Trigonal Sc3VO6 from first principles

The starting structure is a calculated one from the Alexandria database (agm006023295).

Method
The geometry is from r2SCAN (our DFT code, 500 eV cutoff) under symmetry constraints. Values from PBEsol (our DFT code) follow a separate relaxation.

Computing times, on virtual CPUs of a shared AMD EPYC server
Method | k-points | One run
r2SCAN (our DFT code) | 6×6×6 | 40 s on 12 CPUs
r2SCAN (VASP) | 6×6×6 | not given
PBEsol (our DFT code) | 6×6×6 | 69 s on 2 CPUs
OFR2 (VASP) | 6×6×6 | not given
r2SCAN (our DFT code, second run) | 6×6×6 | 44 s on 6 CPUs
HSE06 (VASP) | 2×2×2 | not given
One run is the wall time to compute the 20-atom cell from scratch, at fixed geometry with those k-points, plus any analysis of its bands, orbitals and charges, which differs between methods.

r2SCAN often misses the gap of magnetic compounds like this one. The density of states is a broadened average over interpolated bands, and can be 20% or more from the value at the Fermi level itself. Bulk Sc3VO6 was computed with parallel spins. At its relaxed geometry under PBEsol, one antiparallel start ends about 20 meV per magnetic atom higher, and no other order was tried.

Structure
data_Sc3VO6
_symmetry_space_group_name_H-M 'R-3'
_symmetry_Int_Tables_number 148
_cell_length_a 8.815
_cell_length_b 8.815
_cell_length_c 10.224
_cell_angle_alpha 90
_cell_angle_beta 90
_cell_angle_gamma 120
loop_
_atom_site_label
_atom_site_fract_x
_atom_site_fract_y
_atom_site_fract_z
O1 0.0244 0.2096 0.4
O2 0.1874 0.1603 0.1228
Sc1 0.043 0.2679 0.2041
V1 0 0 0
V2 0 0 0.5

Sc has 6 O at 2.05 to 2.19 Å; V has 6 O at 1.99 to 2.03 Å.

Properties
Property | r2SCAN | PBEsol
Formation energy (eV/atom) | −3.558 | −3.287
Bulk modulus (GPa) | n/a | 188
Density of states within 0.4 eV of E_F (states/eV per atom) | n/a | 0.38
Shear modulus (GPa) | n/a | 73

The hybrid r2SCANh in our DFT code has no result, as its electronic state failed the program's own checks. PBEsol+DMFT in the program w2dynamics has no result, as its self-consistent loop didn't settle.

Stability
At 0 K, PBEsol finds no imaginary vibration at the zone centre, though the machine-learned potential CHGNet 0.3.0 finds almost no stiffness against one strain.